Relaxed structures: CdCr2S4

The amount of Co in CdCr2S4 was varied, by putting it in place of one Cr atom in cells of 28 and 14 atoms. In each cell the atoms and the lattice relaxed.

CdCr2S4 (Fd-3m), spin-polarized, relaxed in PBEsol (Quantum ESPRESSO):
{"group": "Fd-3m", "origin": 2, "cell": {"a": 10.157}, "sites": [["Cd", "8a", 0.125, 0.125, 0.125], ["Cr", "16d", 0, 0, 0.5], ["S", "32e", 0.0159, 0.0159, 0.7341]]}

CdCr2S4 (Fd-3m), spin-polarized, relaxed in LDA (CP2K):
{"group": "Fd-3m", "origin": 2, "cell": {"a": 10.07}, "sites": [["Cd", "8a", 0.125, 0.125, 0.125], ["Cr", "16d", 0, 0, 0.5], ["S", "32e", 0.0162, 0.0162, 0.7338]]}

Co substituting for Cr in CdCr2S4 (Fd-3m), 12.5% Co, spin-polarized, relaxed in PBEsol (Quantum ESPRESSO):
{"group": "P2/m", "cell": {"a": 7.147, "b": 7.149, "c": 10.097, "beta": 90.0}, "sites": [["Cd", "2m", 0.2482, 0, 0.6279], ["Cd", "2n", 0.2483, 0.5, 0.8783], ["Co", "1a", 0, 0, 0], ["Cr", "1d", 0.5, 0, 0], ["Cr", "1f", 0, 0.5, 0.5], ["Cr", "1h", 0.5, 0.5, 0.5], ["Cr", "4o", 0.2473, 0.2488, 0.2476], ["S", "2m", 0.0281, 0, 0.2238], ["S", "2m", 0.4667, 0, 0.2338], ["S", "2n", 0.0305, 0.5, 0.2654], ["S", "2n", 0.4675, 0.5, 0.2632], ["S", "4o", 0.2394, 0.2099, 0.0136], ["S", "4o", 0.2493, 0.2802, 0.4835]]}

Co substituting for Cr in CdCr2S4 (Fd-3m), 12.5% Co, spin-polarized, relaxed in LDA (CP2K):
{"group": "P2/m", "cell": {"a": 7.088, "b": 7.089, "c": 10.013, "beta": 90.01}, "sites": [["Cd", "2m", 0.2481, 0, 0.8722], ["Cd", "2n", 0.2483, 0.5, 0.6219], ["Co", "1c", 0, 0, 0.5], ["Cr", "1b", 0, 0.5, 0], ["Cr", "1e", 0.5, 0.5, 0], ["Cr", "1g", 0.5, 0, 0.5], ["Cr", "4o", 0.2476, 0.2489, 0.2521], ["S", "2m", 0.029, 0, 0.2759], ["S", "2m", 0.4663, 0, 0.2664], ["S", "2n", 0.0314, 0.5, 0.2342], ["S", "2n", 0.467, 0.5, 0.2363], ["S", "4o", 0.2399, 0.2098, 0.486], ["S", "4o", 0.2494, 0.2809, 0.0168]]}

Co substituting for Cr in CdCr2S4 (Fd-3m), 25% Co, spin-polarized, relaxed in PBEsol (Quantum ESPRESSO):
{"group": "R-3m", "cell": {"a": 7.109, "c": 17.397}, "sites": [["Cd", "6c", 0, 0, 0.3753], ["Co", "3a", 0, 0, 0], ["Cr", "9d", 0, 0.5, 0.5], ["S", "6c", 0, 0, 0.2342], ["S", "18h", 0.0511, 0.5256, 0.7515]]}
